Relaxed structures: SiP

One point defect at a time was put into a sheet of SiP: P vacancy (site 1 of 3); P vacancy (site 2 of 3). The perfect cell has 36 atoms. Its lattice was held, and the atoms relaxed.

A neutral P vacancy (site 1 of 3) in a sheet of SiP, 36-atom cell, relaxed in PBE:
35
Lattice="-1.7924 10.4497 0 -9.2356 -6.9627 0 0 0 17.7055" pbc="T T F"
P -2.584 1.358 6.517
P -3.129 4.805 6.544
P -3.838 8.299 6.472
P -5.508 -0.912 7.096
P -6.065 2.546 7.139
P -6.68 5.991 7.095
P -9.621 0.138 7.203
P -10.232 3.624 7.184
Si -3.289 -0.568 7.554
Si -3.858 2.916 7.585
Si -4.465 6.391 7.559
Si -2.013 8.615 7.789
Si -0.749 1.65 7.868
Si -1.291 5.139 7.905
Si -5.717 -2.772 8.422
Si -6.175 0.741 8.544
Si -6.773 4.212 8.54
Si -8.131 -3.152 8.912
Si -9.032 3.836 9.135
Si -8.428 0.361 9.156
Si -3.422 -0.612 9.904
Si -3.956 2.904 9.932
Si -4.622 6.398 9.907
Si -2.093 8.609 10.146
Si -0.903 1.614 10.207
Si -1.489 5.151 10.236
P -4.503 -2.568 10.425
P -7.927 -4.878 10.472
P -8.483 -1.49 10.515
P -4.976 0.94 10.503
P -5.575 4.416 10.499
P -9.122 2.038 10.565
P -1.587 -0.311 11.241
P -2.794 6.736 11.245
P -2.132 3.217 11.268

A neutral P vacancy (site 2 of 3) in a sheet of SiP, 36-atom cell, relaxed in PBE:
35
Lattice="-1.7924 10.4497 0 -9.2356 -6.9627 0 0 0 17.7055" pbc="T T F"
P -2.641 1.36 6.483
P -3.231 4.804 6.483
P -6.104 2.539 7.106
P -8.996 -3.336 7.155
P -5.283 -0.967 7.157
P -9.925 0.206 7.185
P -10.484 3.465 7.185
P -6.498 6.117 7.157
Si -3.923 2.913 7.568
Si -3.075 -0.523 7.694
Si -4.268 6.435 7.694
Si -0.813 1.69 7.775
Si -1.399 5.102 7.775
Si -2.594 8.519 7.846
Si -6.178 0.709 8.49
Si -6.783 4.239 8.49
Si -5.498 -2.736 8.58
Si -8.512 0.343 9.026
Si -9.106 3.806 9.026
Si -7.785 -3.128 9.1
Si -4.003 2.899 9.928
Si -3.361 -0.526 10.03
Si -4.539 6.343 10.03
Si -0.883 1.659 10.135
Si -1.474 5.108 10.135
Si -2.149 8.596 10.169
P -7.895 -4.956 10.48
P -8.498 -1.442 10.48
P -5.045 0.95 10.51
P -9.143 2.017 10.457
P -5.635 4.389 10.51
P -4.321 -2.534 10.555
P -2.147 3.217 11.221
P -1.496 -0.215 11.298
P -2.677 6.67 11.298
